Relaxed structures: La6NiSn2

In La6NiSn2, one Ni atom in 4 was replaced by Cu or Zn. All runs used one cell of 36 atoms, in which the atoms and the lattice relaxed.

La6NiSn2 (Fm-3m), relaxed in HSE06:
{"group": "Fm-3m", "cell": {"a": 10.42}, "sites": [["La", "24e", 0, 0, 0.2547], ["Ni", "4a", 0, 0, 0], ["Sn", "8c", 0.25, 0.25, 0.25]]}

La6NiSn2 (Fm-3m), relaxed in HISS:
{"group": "Fm-3m", "cell": {"a": 10.464}, "sites": [["La", "24e", 0, 0, 0.2537], ["Ni", "4a", 0, 0, 0], ["Sn", "8c", 0.25, 0.25, 0.25]]}

Cu substituting for Ni in La6NiSn2 (Fm-3m), 1 in 4, relaxed in r2SCAN:
{"group": "Pm-3m", "cell": {"a": 10.392}, "sites": [["Cu", "1a", 0, 0, 0], ["La", "6e", 0, 0, 0.2624], ["La", "6f", 0.2558, 0.5, 0.5], ["La", "12h", 0, 0.244, 0.5], ["Ni", "3c", 0, 0.5, 0.5], ["Sn", "8g", 0.2497, 0.2497, 0.2497]]}

Cu substituting for Ni in La6NiSn2 (Fm-3m), 1 in 4, relaxed in PBEsol:
{"group": "Pm-3m", "cell": {"a": 10.182}, "sites": [["Cu", "1a", 0, 0, 0], ["La", "6e", 0, 0, 0.2652], ["La", "6f", 0.2588, 0.5, 0.5], ["La", "12h", 0, 0.2412, 0.5], ["Ni", "3c", 0, 0.5, 0.5], ["Sn", "8g", 0.2498, 0.2498, 0.2498]]}

Cu substituting for Ni in La6NiSn2 (Fm-3m), 1 in 4, relaxed in HSE06:
{"group": "Pm-3m", "cell": {"a": 10.43}, "sites": [["Cu", "1a", 0, 0, 0], ["La", "6e", 0, 0, 0.2612], ["La", "6f", 0.2541, 0.5, 0.5], ["La", "12h", 0, 0.2454, 0.5], ["Ni", "3c", 0, 0.5, 0.5], ["Sn", "8g", 0.2495, 0.2495, 0.2495]]}

Cu substituting for Ni in La6NiSn2 (Fm-3m), 1 in 4, relaxed in HISS:
{"group": "Pm-3m", "cell": {"a": 10.476}, "sites": [["Cu", "1a", 0, 0, 0], ["La", "6e", 0, 0, 0.2601], ["La", "6f", 0.2529, 0.5, 0.5], ["La", "12h", 0, 0.2464, 0.5], ["Ni", "3c", 0, 0.5, 0.5], ["Sn", "8g", 0.2494, 0.2494, 0.2494]]}

Zn substituting for Ni in La6NiSn2 (Fm-3m), 1 in 4, relaxed in r2SCAN:
{"group": "Pm-3m", "cell": {"a": 10.413}, "sites": [["La", "6e", 0, 0, 0.2675], ["La", "6f", 0.2552, 0.5, 0.5], ["La", "12h", 0, 0.2446, 0.5], ["Ni", "3c", 0, 0.5, 0.5], ["Sn", "8g", 0.2497, 0.2497, 0.2497], ["Zn", "1a", 0, 0, 0]]}

Zn substituting for Ni in La6NiSn2 (Fm-3m), 1 in 4, relaxed in PBEsol:
{"group": "Pm-3m", "cell": {"a": 10.204}, "sites": [["La", "6e", 0, 0, 0.2703], ["La", "6f", 0.2579, 0.5, 0.5], ["La", "12h", 0, 0.2419, 0.5], ["Ni", "3c", 0, 0.5, 0.5], ["Sn", "8g", 0.2497, 0.2497, 0.2497], ["Zn", "1a", 0, 0, 0]]}

Zn substituting for Ni in La6NiSn2 (Fm-3m), 1 in 4, relaxed in HSE06:
{"group": "Pm-3m", "cell": {"a": 10.452}, "sites": [["La", "6e", 0, 0, 0.2657], ["La", "6f", 0.2536, 0.5, 0.5], ["La", "12h", 0, 0.246, 0.5], ["Ni", "3c", 0, 0.5, 0.5], ["Sn", "8g", 0.2495, 0.2495, 0.2495], ["Zn", "1a", 0, 0, 0]]}

Zn substituting for Ni in La6NiSn2 (Fm-3m), 1 in 4, relaxed in HISS:
{"group": "Pm-3m", "cell": {"a": 10.497}, "sites": [["La", "6e", 0, 0, 0.2642], ["La", "6f", 0.2526, 0.5, 0.5], ["La", "12h", 0, 0.2469, 0.5], ["Ni", "3c", 0, 0.5, 0.5], ["Sn", "8g", 0.2495, 0.2495, 0.2495], ["Zn", "1a", 0, 0, 0]]}
